PdO2 (P-3m1)

This crystal was modelled from NiO2 (P-3m1) by replacing Ni by Pd.

Method
We optimised the atoms and lattice with plane-wave r2SCAN+D3(BJ) in VASP, keeping the symmetry. We then ran the hybrid HSE06+D3(BJ) (VASP) on the result.

Computing times, on virtual CPUs of a shared Intel Xeon server
Method | k-points | One run
r2SCAN+D3(BJ) (VASP) | 12×12×7 | not given
r2SCAN+rVV10 (VASP) | 12×12×7 | not given
SCAN+rVV10 (VASP) | 12×12×7 | not given
HSE06+D3(BJ) (VASP) | 7×7×4 | not given
DD-r2SCANH (VASP) | 7×7×4 | not given
RPA@r2SCAN (VASP) | n/a | not given
HSE06+BSE (VASP) | 13×13×7 | not given
PBEsol+DMFT (w2dynamics) | 22×22×14 | 5.2 min on 8 CPUs
One run is the wall time to compute the 3-atom cell from scratch, at fixed geometry with those k-points, plus any analysis of its bands, orbitals and charges, which differs between methods. One run of DD-r2SCANH (VASP) leaves out the run for its permittivity. The time of a method with +BSE in its name includes its semilocal bands and screening, but not the run whose gap it borrows. The RPA's time for a cell covers about twenty starts of its program, on the primitive cell and several k-meshes, which count as one run. DMFT's k-points and times are for primitive cells, which can have fewer atoms, and one run covers its bands and all the iterations of its loop.

For the thermal conductivity, force constants were fitted to randomly displaced supercells, with k-meshes of their own, for the phonons' Boltzmann equation with three-phonon, four-phonon and isotope scattering. The crystal is perfect, ordered and at its 0 K volume, and conduction and scattering by electrons are left out. With r2SCAN or PBEsol, half of about 90 measured crystals came within a fifth and nine in ten within a factor of 2, not counting the softest and most anharmonic, for which no value is given. Where no program gave Born charges under r2SCAN, PBEsol's were used, which in eleven tests changed a value by up to 4%. In about ten layered crystals, r2SCAN with dispersion was typically 40% too high along the layers, and 0.8 to 2.2 times the measured value across them. A learned potential lacks long-range dipole forces, and is typically 10 to 25% from DFT.

Structure
data_PdO2
_symmetry_space_group_name_H-M 'P-3m1'
_symmetry_Int_Tables_number 164
_cell_length_a 3.056
_cell_length_b 3.056
_cell_length_c 4.164
_cell_angle_alpha 90
_cell_angle_beta 90
_cell_angle_gamma 120
loop_
_atom_site_label
_atom_site_fract_x
_atom_site_fract_y
_atom_site_fract_z
O1 0.3333 0.6667 0.2323
Pd1 0 0 0

Stability
At 0 K, r2SCAN+D3(BJ) finds no imaginary vibration at the zone centre. The RPA's numerical error is about 5 meV per atom in a crystal with a clear gap and 15 in one without, or at times three times that, so it doesn't resolve smaller differences. In RPA@r2SCAN (VASP), at the r2SCAN+D3(BJ) geometry, this crystal's formation energy from the elements is −0.372 eV/atom.

Properties
Property | r2SCAN+D3(BJ) | HSE06+D3(BJ)
Band gap (eV) | 1.12 | 2.43
Formation energy (eV/atom) | −0.477 | n/a
Volume per atom (Å³) | 11.23 | n/a
Mean lattice thermal conductivity at 300 K (W/(m K)) | 208 | n/a

In r2SCAN+D3(BJ) the gap is indirect; the valence edge is mainly Pd d and O p; the conduction edge is mainly Pd d and O p. The machine-learned potential PET-MAD-S 1.6+D3(BJ) disagrees on the mean lattice thermal conductivity at 300 K, giving 135 W/(m K). SCAN+rVV10 in the program VASP disagrees on the formation energy, giving −0.599 eV/atom. Dynamical mean-field theory (PBEsol+DMFT in w2dynamics; U = 5.2 eV and J = 0.7 eV on Pd d; a static U of 8 eV on O p) describes the paramagnet at 600 K. Such results depend on U and J, and a gap is typically 0.6 eV off. The paramagnet is an insulator, whose states are 42% Pd d just below the gap and 60% just above. It has a gap of about 1.5 eV and no large unscreened d moment. Excitons were added by the Bethe-Salpeter equation (HSE06+BSE, in VASP), on r2SCAN bands moved rigidly to the gap of HSE06+D3(BJ). In tests, such excitons' binding energies lay 10 to 90% above those of published calculations. The ions are held still. In a polar crystal their screening weakens the real binding, at times severalfold if it is well under 1 eV. The equation's k-mesh and limited bands can put its refractive index 5% off, or 10% near the absorption edge. HSE06's gap is often 1 to 3 eV too narrow in a wide-gap crystal, and about 1 eV in a thin film, which puts the excitons too low by as much, and an index up to 15% too high. In HSE06+BSE, the lowest direct exciton's binding energy is 0.31 eV and the mean refractive index at 589 nm is 3.68. The binding energy counts from the smallest direct gap, and that exciton is dark or weak.

Experiment
A sample of this composition has been made, with a cell that fits P42/mnm (quoted by Fabušová et al., 2020).